Relaxed structures: Zn23CdS4Se20

A second Cd atom was put on Zn sites at different distances from the first, in Cd-doped Zn6SSe5. All runs used one cell of 48 atoms, in which the atoms and the lattice relaxed.

Zn23CdS4Se20 (R3), relaxed in HSE06:
{"group": "R3", "cell": {"a": 13.88, "c": 19.705}, "sites": [["Cd", "3a", 0, 0, 0.6641], ["S", "3a", 0, 0, 0.1248], ["S", "9b", 0.1668, 0.3341, 0.4573], ["Se", "3a", 0, 0, 0.4608], ["Se", "3a", 0, 0, 0.7971], ["Se", "9b", 0, 0.5001, 0.4603], ["Se", "9b", 0.0001, 0.8218, 0.6221], ["Se", "9b", 0.0002, 0.3316, 0.6247], ["Se", "9b", 0.0002, 0.8348, 0.9589], ["Se", "9b", 0.0009, 0.4998, 0.7905], ["Se", "9b", 0.165, 0.1647, 0.2915], ["Zn", "3a", 0, 0, 0.0039], ["Zn", "3a", 0, 0, 0.3358], ["Zn", "9b", 0.0009, 0.3395, 0.1655], ["Zn", "9b", 0.001, 0.8397, 0.1656], ["Zn", "9b", 0.0028, 0.5014, 0.0032], ["Zn", "9b", 0.0049, 0.8306, 0.4971], ["Zn", "9b", 0.1659, 0.3334, 0.9986], ["Zn", "9b", 0.1667, 0.6729, 0.5001], ["Zn", "9b", 0.168, 0.8318, 0.669]]}

Zn23CdS4Se20 (R3), relaxed in PBEsol:
{"group": "R3", "cell": {"a": 13.705, "c": 19.488}, "sites": [["Cd", "3a", 0, 0, 0.6638], ["S", "3a", 0, 0, 0.1247], ["S", "9b", 0.1667, 0.3341, 0.4572], ["Se", "3a", 0, 0, 0.461], ["Se", "3a", 0, 0, 0.7971], ["Se", "9b", 0, 0.5001, 0.4605], ["Se", "9b", 0.0001, 0.8348, 0.9589], ["Se", "9b", 0.0002, 0.8211, 0.6219], ["Se", "9b", 0.0002, 0.3314, 0.6246], ["Se", "9b", 0.001, 0.4998, 0.7903], ["Se", "9b", 0.1648, 0.1647, 0.2914], ["Zn", "3a", 0, 0, 0.0042], ["Zn", "3a", 0, 0, 0.3362], ["Zn", "9b", 0.0011, 0.3399, 0.1656], ["Zn", "9b", 0.0011, 0.84, 0.1656], ["Zn", "9b", 0.0029, 0.5014, 0.0035], ["Zn", "9b", 0.0052, 0.8305, 0.4969], ["Zn", "9b", 0.1659, 0.3335, 0.9984], ["Zn", "9b", 0.1667, 0.6733, 0.5001], ["Zn", "9b", 0.1681, 0.3363, 0.6694]]}

Zn23CdS4Se20 (R3), relaxed in r2SCAN:
{"group": "R3", "cell": {"a": 13.79, "c": 19.605}, "sites": [["Cd", "3a", 0, 0, 0.6639], ["S", "3a", 0, 0, 0.1248], ["S", "9b", 0.1667, 0.3341, 0.4572], ["Se", "3a", 0, 0, 0.4609], ["Se", "3a", 0, 0, 0.7973], ["Se", "9b", 0, 0.5002, 0.4603], ["Se", "9b", 0.0002, 0.8209, 0.6218], ["Se", "9b", 0.0002, 0.3315, 0.6246], ["Se", "9b", 0.0003, 0.8349, 0.9589], ["Se", "9b", 0.001, 0.4998, 0.7903], ["Se", "9b", 0.1648, 0.1645, 0.2914], ["Zn", "3a", 0, 0, 0.0041], ["Zn", "3a", 0, 0, 0.3361], ["Zn", "9b", 0.0009, 0.3397, 0.1656], ["Zn", "9b", 0.001, 0.8398, 0.1657], ["Zn", "9b", 0.003, 0.5015, 0.0033], ["Zn", "9b", 0.005, 0.8304, 0.497], ["Zn", "9b", 0.1659, 0.3334, 0.9986], ["Zn", "9b", 0.1667, 0.6731, 0.5002], ["Zn", "9b", 0.1682, 0.8317, 0.6692]]}

Zn11CdS2Se10 (P1), close pair, relaxed in HSE06:
48
Lattice="6.9574 -4.0166 6.5933 0.0035 8.0404 6.594 -6.9615 -4.0231 6.5937" pbc="T T T"
Zn -0.007 -0.008 0.079
S 0.004 -0.011 2.463
Zn -1.107 1.938 3.237
Zn -1.115 -1.946 3.275
Zn 2.241 0.01 3.276
Se -1.011 1.999 5.706
Se -1.158 -1.981 5.763
Se 2.318 -0.006 5.764
Zn -3.485 -2.032 6.58
Zn 3.471 -2.016 6.579
Zn 0.025 -0.012 6.628
Cd -3.453 1.986 6.648
Zn 0.04 4.035 6.581
Zn -0.004 -3.973 6.658
Zn 3.462 1.992 6.656
S -0.011 -4.027 9.039
S 3.494 2.03 9.037
Se -3.497 -2.007 9.051
Se 3.482 -2.021 9.054
Se -0.013 0.003 9.093
Se 0.008 4.028 9.052
S -3.49 2.009 9.189
Zn 2.229 -4.029 9.828
Zn -1.145 -2.098 9.831
Zn 2.377 0.08 9.791
Zn -1.125 -5.956 9.894
Zn -4.6 0.048 9.906
Zn -1.23 2.041 9.871
Zn 5.717 2.01 9.894
Zn -4.601 3.958 9.934
Zn 2.353 3.952 9.868
Se 2.411 0.121 12.245
Se 2.235 -4.118 12.298
Se -1.233 -2.148 12.302
Se -1.238 2.162 12.331
Se -1.174 -6.067 12.374
Se -4.596 0 12.381
Se 5.813 2.021 12.374
Se -4.664 4.007 12.401
Se 2.304 4.024 12.355
Zn -0.034 -4.075 13.221
Cd -0.026 0.006 13.159
Zn -3.501 2.025 13.239
Zn 3.51 2.063 13.22
Se 0.003 -4.01 15.679
Se -3.478 2.01 15.7
Se 3.484 1.998 15.679
Se 0.003 0.001 15.78

Zn11CdS2Se10 (P1), close pair, relaxed in PBEsol:
48
Lattice="6.8698 -3.9659 6.5219 0.004 7.9402 6.5229 -6.8744 -3.9731 6.5223" pbc="T T T"
Zn -0.007 -0.008 0.083
S 0.004 -0.012 2.433
Zn -1.098 -1.92 3.241
Zn 2.209 0.012 3.241
Zn -1.093 1.91 3.199
Se -0.993 1.974 5.639
Se -1.142 -1.955 5.698
Se 2.287 -0.004 5.699
Zn -3.439 -2.007 6.508
Zn 3.427 -1.99 6.506
Zn 0.04 3.987 6.51
Zn -0.002 -3.922 6.591
Zn 0.024 -0.012 6.562
Cd -3.41 1.959 6.583
Zn 3.416 1.968 6.589
S -0.011 -3.977 8.938
S 3.451 2.007 8.935
Se -3.455 -1.981 8.95
Se 3.438 -1.996 8.952
Se -0.014 0.002 8.998
Se 0.009 3.978 8.952
S -3.447 1.984 9.095
Zn 2.197 -3.977 9.719
Zn -1.13 -2.075 9.722
Zn 2.35 0.082 9.677
Zn -1.108 -5.876 9.787
Zn -4.542 0.048 9.801
Zn -1.216 2.016 9.763
Zn 5.639 1.986 9.788
Zn -4.541 3.907 9.829
Zn 2.325 3.898 9.762
Se 2.387 0.126 12.104
Se -1.159 -5.992 12.237
Se 2.202 -4.071 12.16
Se -1.222 -2.129 12.163
Se -4.536 0 12.246
Se 5.74 1.998 12.238
Se -1.225 2.143 12.194
Se 2.275 3.974 12.219
Se -4.606 3.955 12.268
Cd -0.027 0.004 13.016
Zn -0.034 -4.024 13.085
Zn -3.458 1.999 13.104
Zn 3.468 2.041 13.084
Se 0.003 -3.958 15.513
Se -3.434 1.985 15.535
Se 3.441 1.973 15.513
Se 0.003 0.001 15.613

Zn11CdS2Se10 (P1), close pair, relaxed in r2SCAN:
48
Lattice="6.9119 -3.9902 6.5619 0.0045 7.9898 6.5629 -6.917 -3.9984 6.5624" pbc="T T T"
Zn -0.007 -0.009 0.082
S 0.004 -0.012 2.449
Zn -1.098 1.925 3.22
Zn -1.107 -1.933 3.261
Zn 2.225 0.01 3.262
Se -1.151 -1.965 5.734
Se 2.302 -0.006 5.735
Se -0.995 1.987 5.673
Zn -3.463 -2.02 6.55
Zn 3.448 -2.003 6.549
Zn -0.003 -3.945 6.628
Zn 0.025 -0.011 6.599
Cd -3.43 1.97 6.623
Zn 3.438 1.978 6.626
Zn 0.042 4.011 6.552
S -0.012 -4.002 8.992
Se -3.477 -1.994 9.006
Se 3.459 -2.009 9.009
Se -0.014 0.003 9.049
S 3.474 2.02 8.99
Se 0.009 4.003 9.007
S -3.468 1.996 9.157
Zn 2.364 0.082 9.738
Zn -1.118 -5.915 9.849
Zn 2.212 -4.004 9.779
Zn -1.139 -2.087 9.782
Zn -1.222 2.029 9.826
Zn 2.34 3.926 9.823
Zn -4.572 0.047 9.863
Zn 5.678 1.998 9.85
Zn -4.57 3.934 9.893
Se 2.214 -4.099 12.233
Se -1.23 -2.144 12.236
Se 2.402 0.129 12.176
Se -1.169 -6.031 12.314
Se -4.563 0 12.323
Se 5.777 2.01 12.315
Se -1.233 2.159 12.27
Se -4.634 3.981 12.345
Se 2.289 4.001 12.295
Cd -0.027 0.004 13.097
Zn -0.036 -4.052 13.16
Zn -3.479 2.013 13.18
Zn 3.49 2.054 13.159
Se 0.003 -3.983 15.603
Se -3.455 1.997 15.626
Se 3.462 1.984 15.603
Se 0.003 0.001 15.713

Zn11CdS2Se10 (P1), middle pair, relaxed in HSE06:
48
Lattice="6.9685 -4.0176 6.5905 0.0026 8.0369 6.5887 -6.964 -4.018 6.5855" pbc="T T T"
Zn -0.001 0.004 0.077
S -0.003 0.003 2.466
Zn -1.079 -1.962 3.261
Zn 2.231 0.009 3.276
Zn -1.098 1.951 3.285
Se -1.156 -1.974 5.744
Se 2.292 0.007 5.757
Se -1.143 1.99 5.769
Zn 3.492 -2.001 6.525
Zn -0.03 -3.982 6.615
Zn -3.475 -2.015 6.587
Zn 0.001 -0.002 6.639
Zn 0.019 4.016 6.563
Zn -3.439 2.009 6.68
Zn 3.457 1.998 6.654
S -0.137 -4.025 8.982
Se 3.571 -1.905 8.984
S 3.501 2.041 9.042
Se 0.029 4.009 9.037
Se -3.514 -2.009 9.053
Se 0.005 -0.01 9.106
S -3.477 1.999 9.057
Zn -1.178 -2.09 9.833
Zn 2.4 0.094 9.815
Zn -1.238 2.031 9.825
Zn -1.152 -5.966 9.868
Cd 2.25 -4.003 9.853
Zn -4.592 0.066 9.86
Zn 5.726 2.021 9.888
Zn -4.594 3.914 9.897
Zn 2.355 3.943 9.877
Se -1.138 -6.041 12.346
Se -1.235 -2.148 12.303
Se -4.615 0.002 12.346
Se 2.483 -0.009 12.281
Se -1.247 2.133 12.289
Se 5.833 2.026 12.362
Se -4.657 4.022 12.372
Se 2.313 3.996 12.366
Se 2.313 -3.995 12.481
Cd 0.01 -0.001 13.129
Zn -0.018 -4.053 13.25
Zn -3.513 2.023 13.22
Zn 3.527 2.006 13.189
Se 3.56 1.892 15.638
Se 0.011 -3.999 15.704
Se -3.504 2.004 15.683
Se 0.014 0.006 15.754

Zn11CdS2Se10 (P1), middle pair, relaxed in PBEsol:
48
Lattice="6.8815 -3.9673 6.5189 0.0028 7.9368 6.5172 -6.8767 -3.9678 6.5135" pbc="T T T"
Zn -0.001 0.004 0.082
S -0.003 0.004 2.437
Zn -1.06 -1.935 3.225
Zn 2.199 0.011 3.241
Zn -1.082 1.921 3.252
Se -1.14 -1.947 5.678
Se 2.263 0.009 5.693
Se -1.128 1.963 5.705
Zn 3.449 -1.976 6.447
Zn -0.028 -3.931 6.543
Zn -3.429 -1.991 6.513
Zn 0.019 3.966 6.49
Zn 0.002 -0.002 6.575
Zn -3.394 1.985 6.613
Zn 3.412 1.974 6.588
S -0.141 -3.974 8.877
Se 3.531 -1.876 8.878
S 3.457 2.019 8.94
Se 0.03 3.959 8.935
Se -3.471 -1.983 8.951
Se 0.006 -0.009 9.012
S -3.434 1.974 8.956
Cd 2.217 -3.95 9.747
Zn -1.163 -2.066 9.725
Zn 2.372 0.097 9.704
Zn -1.226 2.008 9.715
Zn -1.134 -5.889 9.76
Zn -4.531 0.068 9.753
Zn 5.648 1.997 9.781
Zn -4.535 3.859 9.792
Zn 2.326 3.89 9.772
Se 2.461 -0.01 12.141
Se -1.236 2.113 12.15
Se -1.12 -5.967 12.208
Se -1.223 -2.129 12.166
Se -4.555 0.003 12.209
Se 5.761 2.003 12.227
Se 2.284 3.944 12.231
Se -4.6 3.971 12.237
Se 2.284 -3.944 12.349
Cd 0.011 -0.001 12.983
Zn -0.018 -4.004 13.114
Zn -3.47 1.997 13.085
Zn 3.484 1.983 13.05
Se 0.011 -3.948 15.54
Se 3.518 1.863 15.471
Se -3.461 1.979 15.517
Se 0.015 0.006 15.585

Zn11CdS2Se10 (P1), middle pair, relaxed in r2SCAN:
48
Lattice="6.9251 -3.9916 6.5587 0.0032 7.9857 6.5568 -6.92 -3.9923 6.5529" pbc="T T T"
Zn -0.001 0.005 0.081
S -0.003 0.004 2.453
Zn -1.069 -1.949 3.246
Zn 2.215 0.01 3.262
Zn -1.088 1.937 3.272
Se -1.149 -1.958 5.713
Se 2.276 0.007 5.728
Se -1.133 1.976 5.741
Zn 3.472 -1.987 6.491
Zn 0.02 3.991 6.532
Zn -0.031 -3.954 6.58
Zn -3.451 -2.002 6.556
Zn 0.002 -0.002 6.611
Zn 3.434 1.985 6.625
Zn -3.414 1.997 6.651
S -0.149 -4 8.93
Se 3.555 -1.885 8.934
Se -3.494 -1.995 9.007
S -3.455 1.985 9.011
S 3.481 2.031 8.995
Se 0.032 3.983 8.991
Se 0.006 -0.01 9.063
Zn -1.145 -5.928 9.821
Cd 2.231 -3.976 9.805
Zn -1.173 -2.078 9.785
Zn -4.562 0.067 9.814
Zn 2.388 0.097 9.764
Zn -1.231 2.02 9.775
Zn 5.689 2.009 9.842
Zn 2.341 3.916 9.832
Zn -4.563 3.885 9.853
Se -1.232 -2.145 12.239
Se 2.48 -0.009 12.214
Se -1.245 2.128 12.222
Se -1.129 -6.004 12.284
Se -4.583 0.003 12.284
Se 5.8 2.015 12.302
Se -4.628 3.998 12.312
Se 2.299 3.969 12.307
Se 2.299 -3.968 12.426
Cd 0.012 -0.001 13.063
Zn 3.509 1.994 13.126
Zn -0.018 -4.029 13.19
Zn -3.492 2.012 13.16
Se 0.012 -3.972 15.629
Se 3.543 1.872 15.56
Se -3.483 1.991 15.607
Se 0.016 0.007 15.682

Zn11CdS2Se10 (R3), far pair, relaxed in HSE06:
{"group": "R3", "cell": {"a": 13.926, "c": 19.766}, "sites": [["Cd", "3a", 0, 0, 0.3365], ["Cd", "3a", 0, 0, 0.6641], ["S", "3a", 0, 0, 0.1252], ["S", "9b", 0.1669, 0.3341, 0.4577], ["Se", "3a", 0, 0, 0.4685], ["Se", "3a", 0, 0, 0.797], ["Se", "9b", 0.0007, 0.4999, 0.4599], ["Se", "9b", 0.0015, 0.8229, 0.6232], ["Se", "9b", 0.0021, 0.3349, 0.2913], ["Se", "9b", 0.1591, 0.6667, 0.9553], ["Se", "9b", 0.1649, 0.1636, 0.9589], ["Se", "9b", 0.1659, 0.3333, 0.123], ["Zn", "3a", 0, 0, 0.0042], ["Zn", "9b", 0.0005, 0.5005, 0.0038], ["Zn", "9b", 0.0011, 0.8385, 0.1638], ["Zn", "9b", 0.0013, 0.3396, 0.1656], ["Zn", "9b", 0.0025, 0.5006, 0.6647], ["Zn", "9b", 0.0049, 0.8291, 0.4986], ["Zn", "9b", 0.167, 0.6728, 0.5001], ["Zn", "9b", 0.1674, 0.3364, 0.669]]}

Zn11CdS2Se10 (R3), far pair, relaxed in PBEsol:
{"group": "R3", "cell": {"a": 13.751, "c": 19.55}, "sites": [["Cd", "3a", 0, 0, 0.3372], ["Cd", "3a", 0, 0, 0.6638], ["S", "3a", 0, 0, 0.125], ["S", "9b", 0.1668, 0.3341, 0.4576], ["Se", "3a", 0, 0, 0.4694], ["Se", "3a", 0, 0, 0.797], ["Se", "9b", 0.0001, 0.8255, 0.2883], ["Se", "9b", 0.0008, 0.4999, 0.4602], ["Se", "9b", 0.0015, 0.8222, 0.623], ["Se", "9b", 0.0023, 0.3351, 0.2912], ["Se", "9b", 0.1649, 0.1634, 0.9588], ["Se", "9b", 0.1658, 0.3333, 0.1227], ["Zn", "3a", 0, 0, 0.0045], ["Zn", "9b", 0.0006, 0.5003, 0.0042], ["Zn", "9b", 0.0013, 0.8389, 0.1636], ["Zn", "9b", 0.0015, 0.34, 0.1656], ["Zn", "9b", 0.0026, 0.5005, 0.6644], ["Zn", "9b", 0.0051, 0.8287, 0.4985], ["Zn", "9b", 0.167, 0.6732, 0.5001], ["Zn", "9b", 0.1674, 0.3365, 0.6694]]}

Zn11CdS2Se10 (R3), far pair, relaxed in r2SCAN:
{"group": "R3", "cell": {"a": 13.837, "c": 19.67}, "sites": [["Cd", "3a", 0, 0, 0.3371], ["Cd", "3a", 0, 0, 0.664], ["S", "3a", 0, 0, 0.1251], ["S", "9b", 0.1669, 0.3341, 0.4576], ["Se", "3a", 0, 0, 0.4693], ["Se", "3a", 0, 0, 0.7972], ["Se", "9b", 0.0008, 0.4999, 0.4599], ["Se", "9b", 0.0016, 0.8222, 0.623], ["Se", "9b", 0.0022, 0.335, 0.2912], ["Se", "9b", 0.1587, 0.6668, 0.955], ["Se", "9b", 0.1648, 0.1634, 0.9589], ["Se", "9b", 0.1658, 0.3334, 0.1228], ["Zn", "3a", 0, 0, 0.0045], ["Zn", "9b", 0.0006, 0.5005, 0.004], ["Zn", "9b", 0.0011, 0.8386, 0.1637], ["Zn", "9b", 0.0013, 0.3398, 0.1656], ["Zn", "9b", 0.0027, 0.5005, 0.6646], ["Zn", "9b", 0.005, 0.8288, 0.4986], ["Zn", "9b", 0.167, 0.6729, 0.5002], ["Zn", "9b", 0.1674, 0.3367, 0.6691]]}

Zn6SSe5 (R3), relaxed in HSE06:
{"group": "R3", "cell": {"a": 6.917, "c": 19.65}, "sites": [["S", "3a", 0, 0, 0.1247], ["Se", "3a", 0, 0, 0.4599], ["Se", "3a", 0, 0, 0.7908], ["Se", "9b", 0.0003, 0.3361, 0.6247], ["Zn", "3a", 0, 0, 0.0037], ["Zn", "3a", 0, 0, 0.335], ["Zn", "3a", 0, 0, 0.6652], ["Zn", "9b", 0.0121, 0.3433, 0.8322]]}
